Relaxed structures: Sb6STe8

One point defect at a time was put into Sb6STe8: Sb vacancy (next to 6 Te); Sb vacancy (next to 2 S and 4 Te); Te interstitial. The perfect cell has 30 atoms. Its lattice was held, and the atoms relaxed.

Sb6STe8 (P-1), relaxed in PBE+D3(BJ) (VASP):
{"group": "P-1", "cell": {"a": 4.224, "b": 10.182, "c": 11.17, "alpha": 103.52, "beta": 100.9, "gamma": 90.0}, "sites": [["S", "1a", 0, 0, 0], ["Sb", "2i", 0.1297, 0.1975, 0.259], ["Sb", "2i", 0.1995, 0.8058, 0.3984], ["Sb", "2i", 0.4697, 0.1716, 0.9385], ["Te", "2i", 0.0649, 0.6509, 0.1319], ["Te", "2i", 0.2612, 0.3655, 0.5218], ["Te", "2i", 0.3333, 0.9968, 0.6675], ["Te", "2i", 0.404, 0.6266, 0.8106]]}

A neutral Sb vacancy (next to 6 Te) in Sb6STe8 (P-1), 30-atom cell, relaxed in PBE+D3(BJ) (VASP):
29
Lattice="0 8.4484 0 2.4302 0 -9.8879 -10.9687 -2.1121 -0.0065" pbc="T T T"
S -8.436 -2.088 -9.818
S -8.459 2.076 -9.712
Sb 1.38 2.148 -8.167
Sb 1.229 6.325 -8.231
Sb -6.139 2.126 -8.145
Sb -6.221 6.332 -8.015
Sb -2.473 4.196 -7.874
Sb -2.397 0.025 -7.845
Te 0.148 -0.01 -6.358
Te 0.115 4.241 -6.403
Te -7.386 4.2 -6.291
Te -7.336 0.038 -6.249
Te -3.736 6.346 -6.213
Te -3.744 2.123 -6.145
Te -1.162 2.108 -3.668
Te -1.206 6.338 -3.714
Te -4.896 -0.111 -3.573
Te -4.904 4.307 -3.607
Te -8.633 2.107 -3.5
Te -8.503 6.315 -3.385
Sb -2.483 -0.014 -2.008
Sb -6.062 2.099 -2.002
Sb -2.478 4.237 -2.039
Sb -9.773 -0.084 -1.753
Sb -9.792 4.301 -1.796
Te -3.804 6.34 -0.054
Te -7.255 -0.068 -0.01
Te -3.659 2.123 -0.014
Te -7.293 4.297 -0.019

A neutral Sb vacancy (next to 2 S and 4 Te) in Sb6STe8 (P-1), 30-atom cell, relaxed in PBE+D3(BJ) (VASP):
29
Lattice="0 8.4484 0 2.4302 0 -9.8879 -10.9687 -2.1121 -0.0065" pbc="T T T"
Te -4.874 4.239 -9.867
S -8.488 2.3 -9.735
S -8.502 6.21 -9.656
Sb 1.362 6.33 -8.23
Sb -2.582 -0.007 -8.059
Sb 1.268 2.056 -8.104
Sb -6.259 2.137 -7.968
Sb -6.297 6.314 -7.993
Sb -2.375 4.234 -7.892
Te -0.026 0.03 -6.417
Te -3.725 2.109 -6.262
Te 0.104 4.19 -6.329
Te -3.714 6.351 -6.27
Te -7.374 0.001 -6.194
Te -7.412 4.242 -6.12
Te -1.133 6.326 -3.72
Te -4.794 0.013 -3.648
Te -0.987 2.095 -3.592
Te -4.728 4.222 -3.589
Te -8.614 6.339 -3.59
Te -8.6 2.083 -3.517
Sb -2.289 0.06 -2.007
Sb -6.16 2.114 -1.976
Sb -6.167 6.352 -1.99
Sb -9.733 4.209 -1.869
Sb -2.227 4.163 -1.949
Te -7.578 0.002 -0.088
Te -3.63 2.113 -0.041
Te -3.64 6.329 -0.036

A neutral Te interstitial in Sb6STe8 (P-1), 30-atom cell, relaxed in PBE+D3(BJ) (VASP):
31
Lattice="0 8.4484 0 2.4302 0 -9.8879 -10.9687 -2.1121 -0.0065" pbc="T T T"
Te -4.911 4.28 -9.854
Te -1.21 6.26 -9.854
S -7.41 -1.197 -9.705
Sb 1.255 2.048 -7.981
Sb -6.189 2.087 -7.982
Sb -2.457 4.138 -8.007
Sb -2.391 -0.048 -7.941
Sb 1.242 6.026 -7.749
Sb -5.904 6.361 -7.728
Te 0.11 -0.107 -6.269
Te -3.785 2.071 -6.298
Te -7.396 0.012 -6.159
Te -0.071 3.924 -6.143
Te -7.221 4.239 -6.127
Te -3.44 6.274 -6.115
Te -5.131 0.055 -3.851
Te -8.548 2.314 -3.755
Te -1.298 2.077 -3.744
Te -1.167 6.27 -3.698
Te -4.787 4.309 -3.625
Te -8.654 6.356 -3.537
Sb -2.706 -0.012 -2.278
Sb -9.75 0.24 -2.017
Sb -6.127 2.237 -1.997
Sb -6.179 6.368 -1.98
Sb -2.334 4.207 -1.85
Sb -9.924 4.121 -1.785
S -0.024 4.227 -0.244
Te -3.673 2.06 -0.059
Te -0.805 7.934 -0.061
Te -7.195 0.138 -0.021
